Hexagonal Sc3Fe2CoSn3 from first principles

The starting structure is that of HfCoSn (P-62c), with the Co on one of its sites replaced by Fe, and Hf replaced by Sc.

Method
VASP relaxed the atoms and the lattice in PBE, with PBE PAW potentials (Sc_sv, Fe_pv, Co, Sn_d), a 520 eV cutoff, Gaussian smearing of 0.1 eV and 4×4×4 k-points along the computed cell's own vectors. The spins are collinear and spin–orbit coupling is left out, so no moment has an orbital part. An atom's moment is the part within a sphere round it, so the atoms' moments needn't add up to the cell's. In a test, such moments on V to Ni lay typically 0.2 to 0.4 μB from measured ordered moments. In a test, a search of spin orders like the one below ended with antiparallel spins for three in four known antiferromagnets, and with parallel ones for seven in eight ferromagnets.

Computing times, on virtual CPUs of a shared server
Method | k-points | Work | Runs | Total CPU time
PBE (VASP) | 4×4×4 | 1 cell of 18 atoms, relaxed | 7 | 3.2 h
A total includes any relaxation, mostly from another method's geometry, and further runs for band edges, spin states, other properties or references, whose cells and meshes can differ.

The PBE formation energy is against the pure elements, each relaxed by the same method, and has no fitted corrections. In a test on known compounds, such values lay typically 0.05 eV per atom from measured enthalpies, and over 0.18 in one case of ten. It doesn't show whether the crystal is stable against other compounds.

Results
Net spin moment of the 18-atom cell: PBE gives 5.86 μB
Formation energy: PBE gives −0.352 eV/atom
Volume: PBE gives 18.08 Å³ per atom

In PBE the state given has parallel spins, and no gap or one of under 0.1 eV. Its spins started with sizes of 3 μB on Fe and 2.5 μB on Co. The crystal was first relaxed from a start with parallel spins, and two other patterns of signs were then tried at that geometry. The first state is the one given. The nearest other had antiparallel spins that cancel, and lay 55 meV per atom of Fe above it. An order that wasn't tried may lie lower. The relaxation kept the symmetry of the atoms and their starting spins. Any distortions of under 0.02 Å were then averaged out. The crystal started in the space group P-62c and ended in P-62m.

Structure
The crystal is hexagonal, P-62m (No. 189), with a = 7.339 Å, c = 3.489 Å. These and the sites are of the conventional cell, and the computed one has 18 atoms.

Element | Site | Position | Spin moment in PBE (μB)
Sc | 3g | 0, 0.3915, 1/2 | −0.19
Fe | 2c | 1/3, 2/3, 0 | 1.93
Co | 1b | 0, 0, 1/2 | −0.09
Sn | 3f | 0, 0.7291, 0 | −0.01